RbTmSe2 (R-3m)

This crystal was modelled from NaTmS2 (R-3m) by replacing S by Se, then replacing Na by Rb.

How was it computed?
Structure relaxed by PBEsol in the program VASP. Also run on that structure: PBEsol+SOC (VASP). Relaxed separately: the machine-learned potential SevenNet-l3i5.

Computing times, on virtual CPUs of a shared AMD EPYC server
Method | k-points | One run
PBEsol (VASP) | 10×10×10 | 10 min on 8 CPUs
PBEsol+SOC (VASP) | 10×10×10 | 22 min on 12 CPUs
HSE06 (VASP) | 6×6×6 | 66 min on 16 CPUs
SevenNet-l3i5 | n/a | under 1 s on 1 CPU
One run is the wall time to compute the 4-atom cell from scratch, at fixed geometry with those k-points, plus any analysis of its bands, orbitals and charges, which differs between methods.

PBEsol: Without U the 4f levels lie too near the Fermi level. PBEsol+SOC: Without U the 4f levels lie too near the Fermi level; the spins' axis needn't be the easy one; such a functional's orbital moments tend to be too small, by 30 to 50% in metallic Fe and Co and several times over in CoO; the orbital moments and any gap depend on which of an open shell's states the run finds, which needn't be the lowest. The spins were started parallel, and another order may lie lower.

Where are the atoms?
The crystal is trigonal (R-3m). Its primitive cell in JSON:
{"lattice_angstrom": [[2.0847, 3.6108, 0.0], [-2.0847, 3.6108, 0.0], [0.0, -2.4072, 7.82]], "species": ["Rb", "Se", "Se", "Tm"], "fractional": [[0.0, 0.0, 0.0], [0.2313, 0.2313, 0.6938], [0.7687, 0.7687, 0.3062], [0.5, 0.5, 0.5]]}

What does the calculation predict?
Property | PBEsol | PBEsol+SOC | SevenNet-l3i5
Formation energy (eV/atom) | −1.560 | n/a | −1.732
Spin moment per atom (μB) | 0.47 | 0.42 | n/a
Volume per atom (Å³) | 29.43 | n/a | 30.49
Bulk modulus (GPa) | n/a | n/a | 35

It has no band gap in PBEsol, and the states at the Fermi level are mainly Tm f.

What is known of its stability?
At 0 K, SevenNet-l3i5 finds no imaginary vibration in a supercell of 16 atoms.